Relaxed structures: ScCo4Al3

One point defect at a time was put into ScCo4Al3: Al vacancy (site 3 of 3); Sc vacancy. The perfect cell has 32 atoms. Its lattice was held, and the atoms relaxed.

ScCo4Al3 (P4/mmm), relaxed in r2SCAN:
{"group": "P4/mmm", "cell": {"a": 4.079, "c": 5.828}, "sites": [["Al", "1b", 0, 0, 0.5], ["Al", "1c", 0.5, 0.5, 0], ["Al", "1d", 0.5, 0.5, 0.5], ["Co", "4i", 0, 0.5, 0.2627], ["Sc", "1a", 0, 0, 0]]}

ScCo4Al3 (P4/mmm), relaxed in PBEsol:
{"group": "P4/mmm", "cell": {"a": 4.069, "c": 5.815}, "sites": [["Al", "1b", 0, 0, 0.5], ["Al", "1c", 0.5, 0.5, 0], ["Al", "1d", 0.5, 0.5, 0.5], ["Co", "4i", 0, 0.5, 0.2624], ["Sc", "1a", 0, 0, 0]]}

A neutral Al vacancy (site 3 of 3) in ScCo4Al3 (P4/mmm), 32-atom cell, relaxed in r2SCAN:
{"group": "I4/mmm", "cell": {"a": 8.159, "c": 11.656}, "sites": [["Al", "2a", 0, 0, 0], ["Al", "4c", 0, 0.5, 0], ["Al", "4d", 0, 0.5, 0.25], ["Al", "4e", 0, 0, 0.2539], ["Al", "8h", 0.2479, 0.2479, 0.5], ["Co", "16n", 0, 0.2486, 0.1179], ["Co", "16n", 0, 0.2488, 0.3827], ["Sc", "8f", 0.25, 0.25, 0.25]]}

A neutral Al vacancy (site 3 of 3) in ScCo4Al3 (P4/mmm), 32-atom cell, relaxed in PBEsol:
{"group": "I4/mmm", "cell": {"a": 8.137, "c": 11.629}, "sites": [["Al", "2a", 0, 0, 0], ["Al", "4c", 0, 0.5, 0], ["Al", "4d", 0, 0.5, 0.25], ["Al", "4e", 0, 0, 0.2534], ["Al", "8h", 0.248, 0.248, 0.5], ["Co", "16n", 0, 0.2475, 0.3828], ["Co", "16n", 0, 0.2487, 0.118], ["Sc", "8f", 0.25, 0.25, 0.25]]}

A neutral Sc vacancy in ScCo4Al3 (P4/mmm), 32-atom cell, relaxed in r2SCAN:
{"group": "I4/mmm", "cell": {"a": 8.159, "c": 11.656}, "sites": [["Al", "4d", 0, 0.5, 0.25], ["Al", "4e", 0, 0, 0.2467], ["Al", "8f", 0.25, 0.25, 0.25], ["Al", "8h", 0.2437, 0.2437, 0], ["Co", "16n", 0, 0.2448, 0.1289], ["Co", "16n", 0, 0.2488, 0.3688], ["Sc", "2b", 0, 0, 0.5], ["Sc", "4c", 0, 0.5, 0]]}

A neutral Sc vacancy in ScCo4Al3 (P4/mmm), 32-atom cell, relaxed in PBEsol:
{"group": "I4/mmm", "cell": {"a": 8.137, "c": 11.629}, "sites": [["Al", "4d", 0, 0.5, 0.25], ["Al", "4e", 0, 0, 0.2472], ["Al", "8f", 0.25, 0.25, 0.25], ["Al", "8h", 0.2445, 0.2445, 0], ["Co", "16n", 0, 0.2437, 0.128], ["Co", "16n", 0, 0.2488, 0.3689], ["Sc", "2b", 0, 0, 0.5], ["Sc", "4c", 0, 0.5, 0]]}
